Relaxed structures: SnPtS4

In SnPtS4, one Sn atom in 6 (site 1 of 2) was replaced by In, Ta or Bi. All runs used one cell of 36 atoms, in which the atoms and the lattice relaxed.

SnPtS4 (P3m1), relaxed in PBE+D3(BJ) (VASP):
{"group": "P3m1", "cell": {"a": 3.606, "c": 21.802}, "sites": [["Pt", "1b", "1/3", "2/3", 0.4463], ["Pt", "1c", "2/3", "1/3", 0.6758], ["S", "1a", 0, 0, 0.2674], ["S", "1a", 0, 0, 0.5013], ["S", "1a", 0, 0, 0.7308], ["S", "1a", 0, 0, 0.9978], ["S", "1b", "1/3", "2/3", 0.1299], ["S", "1b", "1/3", "2/3", 0.6212], ["S", "1c", "2/3", "1/3", 0.3917], ["S", "1c", "2/3", "1/3", 0.8603], ["Sn", "1b", "1/3", "2/3", 0.9289], ["Sn", "1c", "2/3", "1/3", 0.1986]]}

In substituting for Sn (site 1 of 2) in SnPtS4 (P3m1), 1 in 6, relaxed in PBE+D3(BJ) (VASP):
{"group": "P31m", "cell": {"a": 6.263, "c": 21.29}, "sites": [["In", "1a", 0, 0, 0.0722], ["Pt", "1a", 0, 0, 0.5532], ["Pt", "2b", "1/3", "2/3", 0.5532], ["Pt", "3c", 0, 0.6666, 0.3215], ["S", "1a", 0, 0, 0.3769], ["S", "1a", 0, 0, 0.8726], ["S", "2b", "1/3", "2/3", 0.377], ["S", "2b", "1/3", "2/3", 0.8725], ["S", "3c", 0, 0.3332, 0.7319], ["S", "3c", 0, 0.3333, 0.4972], ["S", "3c", 0, 0.3334, 0.2654], ["S", "3c", 0, 0.3414, 0.0027], ["S", "3c", 0, 0.6619, 0.1439], ["S", "3c", 0, 0.6667, 0.6088], ["Sn", "2b", "1/3", "2/3", 0.0735], ["Sn", "3c", 0, 0.6667, 0.8029]]}

Ta substituting for Sn (site 1 of 2) in SnPtS4 (P3m1), 1 in 6, spin-polarized, relaxed in PBE+D3(BJ) (VASP):
{"group": "P31m", "cell": {"a": 6.245, "c": 21.716}, "sites": [["Pt", "1a", 0, 0, 0.5536], ["Pt", "2b", "1/3", "2/3", 0.5536], ["Pt", "3c", 0, 0.6668, 0.3235], ["S", "1a", 0, 0, 0.3784], ["S", "1a", 0, 0, 0.8707], ["S", "2b", "1/3", "2/3", 0.3783], ["S", "2b", "1/3", "2/3", 0.8712], ["S", "3c", 0, 0.3273, 0.0037], ["S", "3c", 0, 0.3334, 0.4983], ["S", "3c", 0, 0.3335, 0.733], ["S", "3c", 0, 0.3337, 0.2683], ["S", "3c", 0, 0.6667, 0.6084], ["S", "3c", 0, 0.6956, 0.1382], ["Sn", "2b", "1/3", "2/3", 0.0771], ["Sn", "3c", 0, 0.6664, 0.8021], ["Ta", "1a", 0, 0, 0.0601]]}

Bi substituting for Sn (site 1 of 2) in SnPtS4 (P3m1), 1 in 6, relaxed in PBE+D3(BJ) (VASP):
{"group": "P31m", "cell": {"a": 6.276, "c": 21.695}, "sites": [["Bi", "1a", 0, 0, 0.0677], ["Pt", "1a", 0, 0, 0.554], ["Pt", "2b", "1/3", "2/3", 0.554], ["Pt", "3c", 0, 0.6665, 0.326], ["S", "1a", 0, 0, 0.3802], ["S", "1a", 0, 0, 0.8694], ["S", "2b", "1/3", "2/3", 0.3804], ["S", "2b", "1/3", "2/3", 0.8691], ["S", "3c", 0, 0.3331, 0.7316], ["S", "3c", 0, 0.3333, 0.4992], ["S", "3c", 0, 0.3333, 0.2711], ["S", "3c", 0, 0.3584, 0.9984], ["S", "3c", 0, 0.6514, 0.1413], ["S", "3c", 0, 0.6667, 0.6084], ["Sn", "2b", "1/3", "2/3", 0.0709], ["Sn", "3c", 0, 0.6669, 0.8007]]}
